Relaxed structures: Ta4NbMo3C4

In Ta4NbMo3C4, every Mo atom was replaced by V, Cr or W. Each began in the structure of Ta4NbMo3C4, and the atoms and the lattice relaxed within its symmetry.

Ta4NbMo3C4 (Pm), relaxed in PBEsol (VASP):
{"group": "Pm", "cell": {"a": 4.794, "b": 3.08, "c": 10.665, "beta": 90.24}, "sites": [["C", "1a", 0.0048, 0, 0.0005], ["C", "1a", 0.9927, 0, 0.4985], ["C", "1b", 0.997, 0.5, 0.7495], ["C", "1b", 0.9992, 0.5, 0.2509], ["Mo", "1a", 0.2407, 0, 0.3346], ["Mo", "1a", 0.7539, 0, 0.6658], ["Mo", "1a", 0.7608, 0, 0.1664], ["Nb", "1b", 0.26, 0.5, 0.0878], ["Ta", "1a", 0.2548, 0, 0.8328], ["Ta", "1b", 0.2516, 0.5, 0.5819], ["Ta", "1b", 0.7369, 0.5, 0.4134], ["Ta", "1b", 0.7475, 0.5, 0.9179]]}

Ta4NbV3C4 (Pm), relaxed in PBEsol (VASP):
{"group": "Pm", "cell": {"a": 4.79, "b": 3.043, "c": 10.353, "beta": 92.58}, "sites": [["C", "1a", 0.0153, 0, 0.0053], ["C", "1a", 0.981, 0, 0.4978], ["C", "1b", 0.9899, 0.5, 0.7455], ["C", "1b", 0.9973, 0.5, 0.2515], ["Nb", "1b", 0.2798, 0.5, 0.0982], ["Ta", "1a", 0.2579, 0, 0.8349], ["Ta", "1b", 0.2518, 0.5, 0.5824], ["Ta", "1b", 0.7181, 0.5, 0.4055], ["Ta", "1b", 0.7529, 0.5, 0.9156], ["V", "1a", 0.2216, 0, 0.3386], ["V", "1a", 0.7572, 0, 0.6615], ["V", "1a", 0.7772, 0, 0.1633]]}

Ta4NbCr3C4 (Pm), relaxed in PBEsol (VASP):
{"group": "Pm", "cell": {"a": 4.699, "b": 3.011, "c": 10.316, "beta": 92.85}, "sites": [["C", "1a", 0.0227, 0, 0.007], ["C", "1a", 0.9721, 0, 0.4966], ["C", "1b", 0.9848, 0.5, 0.744], ["C", "1b", 0.9964, 0.5, 0.2519], ["Cr", "1a", 0.208, 0, 0.3423], ["Cr", "1a", 0.7644, 0, 0.6597], ["Cr", "1a", 0.7901, 0, 0.1613], ["Nb", "1b", 0.2908, 0.5, 0.1018], ["Ta", "1a", 0.2586, 0, 0.8346], ["Ta", "1b", 0.2513, 0.5, 0.5814], ["Ta", "1b", 0.7061, 0.5, 0.4024], ["Ta", "1b", 0.7547, 0.5, 0.917]]}

Ta4NbW3C4 (Pm), relaxed in PBEsol (VASP):
{"group": "Pm", "cell": {"a": 4.793, "b": 3.08, "c": 10.662, "beta": 90.03}, "sites": [["C", "1a", 0.0027, 0, 0.0009], ["C", "1a", 0.9952, 0, 0.4989], ["C", "1b", 0.9965, 0.5, 0.749], ["C", "1b", 0.9998, 0.5, 0.2508], ["Nb", "1b", 0.26, 0.5, 0.0868], ["Ta", "1a", 0.2534, 0, 0.8326], ["Ta", "1b", 0.2547, 0.5, 0.5817], ["Ta", "1b", 0.7378, 0.5, 0.4145], ["Ta", "1b", 0.7463, 0.5, 0.9181], ["W", "1a", 0.2444, 0, 0.3341], ["W", "1a", 0.7523, 0, 0.6655], ["W", "1a", 0.757, 0, 0.1671]]}

Ta4NbCr3C4 (Pm), held on the lattice of Ta4NbMo3C4, relaxed in r2SCAN (VASP):
{"group": "Pm", "cell": {"a": 4.821, "b": 3.099, "c": 10.727, "beta": 90.25}, "sites": [["C", "1a", 0.0158, 0, 0.0048], ["C", "1a", 0.9769, 0, 0.4963], ["C", "1b", 0.99, 0.5, 0.7464], ["C", "1b", 0.9957, 0.5, 0.2519], ["Cr", "1a", 0.2086, 0, 0.3381], ["Cr", "1a", 0.7718, 0, 0.6648], ["Cr", "1a", 0.7907, 0, 0.1647], ["Nb", "1b", 0.2753, 0.5, 0.0956], ["Ta", "1a", 0.2583, 0, 0.8317], ["Ta", "1b", 0.2408, 0.5, 0.5792], ["Ta", "1b", 0.7203, 0.5, 0.4077], ["Ta", "1b", 0.756, 0.5, 0.9189]]}

Ta4NbCr3C4 (Pm), held on the lattice of Ta4NbMo3C4, relaxed in PBEsol (VASP):
{"group": "Pm", "cell": {"a": 4.794, "b": 3.08, "c": 10.664, "beta": 90.24}, "sites": [["C", "1a", 0.0155, 0, 0.0055], ["C", "1a", 0.9769, 0, 0.4965], ["C", "1b", 0.9882, 0.5, 0.7458], ["C", "1b", 0.9969, 0.5, 0.2519], ["Cr", "1a", 0.207, 0, 0.3378], ["Cr", "1a", 0.7726, 0, 0.6647], ["Cr", "1a", 0.7934, 0, 0.1653], ["Nb", "1b", 0.2744, 0.5, 0.0947], ["Ta", "1a", 0.2564, 0, 0.8313], ["Ta", "1b", 0.2414, 0.5, 0.5788], ["Ta", "1b", 0.7211, 0.5, 0.4083], ["Ta", "1b", 0.7562, 0.5, 0.9195]]}
